Relaxed structures: Ru2Al3

In Ru2Al3, every Ru atom was replaced by Mo or W. Each began in the structure of Ru2Al3, and the atoms and the lattice relaxed within its symmetry.

Ru2Al3 (I4/mmm), relaxed in LAK (VASP):
{"group": "I4/mmm", "cell": {"a": 3.105, "c": 14.334}, "sites": [["Al", "2a", 0, 0, 0], ["Al", "4e", 0, 0, 0.1948], ["Ru", "4e", 0, 0, 0.3933]]}

Mo2Al3 (I4/mmm), relaxed in PBEsol (VASP):
{"group": "I4/mmm", "cell": {"a": 3.309, "c": 13.818}, "sites": [["Al", "2a", 0, 0, 0], ["Al", "4e", 0, 0, 0.1958], ["Mo", "4e", 0, 0, 0.4075]]}

W2Al3 (I4/mmm), relaxed in PBE (ABINIT):
{"group": "I4/mmm", "cell": {"a": 3.355, "c": 13.843}, "sites": [["Al", "2a", 0, 0, 0], ["Al", "4e", 0, 0, 0.1965], ["W", "4e", 0, 0, 0.4067]]}

W2Al3 (I4/mmm), relaxed in LAK (VASP):
{"group": "I4/mmm", "cell": {"a": 3.36, "c": 13.77}, "sites": [["Al", "2a", 0, 0, 0], ["Al", "4e", 0, 0, 0.1964], ["W", "4e", 0, 0, 0.4082]]}

Mo2Al3 (I4/mmm), held on the lattice of Ru2Al3, relaxed in PBEsol (VASP):
{"group": "I4/mmm", "cell": {"a": 3.074, "c": 14.252}, "sites": [["Al", "2a", 0, 0, 0], ["Al", "4e", 0, 0, 0.1976], ["Mo", "4e", 0, 0, 0.4028]]}
